Relaxed structures: NiAuIn4

In NiAuIn4, every Au atom was replaced by Cu, Pd or Ag. Each began in the structure of NiAuIn4, and the atoms and the lattice relaxed within its symmetry.

NiAuIn4 (P4/mmm), relaxed in HSE06 (our DFT code):
{"group": "P4/mmm", "cell": {"a": 4.437, "c": 6.558}, "sites": [["Au", "1d", 0.5, 0.5, 0.5], ["In", "4i", 0, 0.5, 0.2303], ["Ni", "1a", 0, 0, 0]]}

NiCuIn4 (P4/mmm), relaxed in LDA (VASP):
{"group": "P4/mmm", "cell": {"a": 4.316, "c": 6.139}, "sites": [["Cu", "1d", 0.5, 0.5, 0.5], ["In", "4i", 0, 0.5, 0.2438], ["Ni", "1a", 0, 0, 0]]}

NiCuIn4 (P4/mmm), relaxed in OFR2 (VASP):
{"group": "P4/mmm", "cell": {"a": 4.365, "c": 6.214}, "sites": [["Cu", "1d", 0.5, 0.5, 0.5], ["In", "4i", 0, 0.5, 0.2437], ["Ni", "1a", 0, 0, 0]]}

NiPdIn4 (P4/mmm), relaxed in LDA (VASP):
{"group": "P4/mmm", "cell": {"a": 4.35, "c": 6.245}, "sites": [["In", "4i", 0, 0.5, 0.2394], ["Ni", "1a", 0, 0, 0], ["Pd", "1d", 0.5, 0.5, 0.5]]}

NiPdIn4 (P4/mmm), relaxed in OFR2 (VASP):
{"group": "P4/mmm", "cell": {"a": 4.398, "c": 6.307}, "sites": [["In", "4i", 0, 0.5, 0.2398], ["Ni", "1a", 0, 0, 0], ["Pd", "1d", 0.5, 0.5, 0.5]]}

NiAgIn4 (P4/mmm), relaxed in LDA (VASP):
{"group": "P4/mmm", "cell": {"a": 4.366, "c": 6.429}, "sites": [["Ag", "1d", 0.5, 0.5, 0.5], ["In", "4i", 0, 0.5, 0.23], ["Ni", "1a", 0, 0, 0]]}

NiAgIn4 (P4/mmm), relaxed in OFR2 (VASP):
{"group": "P4/mmm", "cell": {"a": 4.416, "c": 6.508}, "sites": [["Ag", "1d", 0.5, 0.5, 0.5], ["In", "4i", 0, 0.5, 0.2297], ["Ni", "1a", 0, 0, 0]]}

NiCuIn4 (P4/mmm), held on the lattice of NiAuIn4, relaxed in r2SCAN (our DFT code):
{"group": "P4/mmm", "cell": {"a": 4.451, "c": 6.502}, "sites": [["Cu", "1d", 0.5, 0.5, 0.5], ["In", "4i", 0, 0.5, 0.2413], ["Ni", "1a", 0, 0, 0]]}

NiCuIn4 (P4/mmm), held on the lattice of NiAuIn4, relaxed in PBEsol (our DFT code):
{"group": "P4/mmm", "cell": {"a": 4.425, "c": 6.465}, "sites": [["Cu", "1d", 0.5, 0.5, 0.5], ["In", "4i", 0, 0.5, 0.2417], ["Ni", "1a", 0, 0, 0]]}

NiCuIn4 (P4/mmm), held on the lattice of NiAuIn4, relaxed in LDA (VASP):
{"group": "P4/mmm", "cell": {"a": 4.377, "c": 6.406}, "sites": [["Cu", "1d", 0.5, 0.5, 0.5], ["In", "4i", 0, 0.5, 0.2416], ["Ni", "1a", 0, 0, 0]]}

NiCuIn4 (P4/mmm), held on the lattice of NiAuIn4, relaxed in r2SCAN+rVV10 (our DFT code):
{"group": "P4/mmm", "cell": {"a": 4.426, "c": 6.473}, "sites": [["Cu", "1d", 0.5, 0.5, 0.5], ["In", "4i", 0, 0.5, 0.2417], ["Ni", "1a", 0, 0, 0]]}

NiCuIn4 (P4/mmm), held on the lattice of NiAuIn4, relaxed in OFR2 (VASP):
{"group": "P4/mmm", "cell": {"a": 4.424, "c": 6.467}, "sites": [["Cu", "1d", 0.5, 0.5, 0.5], ["In", "4i", 0, 0.5, 0.2415], ["Ni", "1a", 0, 0, 0]]}

NiCuIn4 (P4/mmm), held on the lattice of NiAuIn4, relaxed in HSE06 (our DFT code):
{"group": "P4/mmm", "cell": {"a": 4.438, "c": 6.555}, "sites": [["Cu", "1d", 0.5, 0.5, 0.5], ["In", "4i", 0, 0.5, 0.2399], ["Ni", "1a", 0, 0, 0]]}
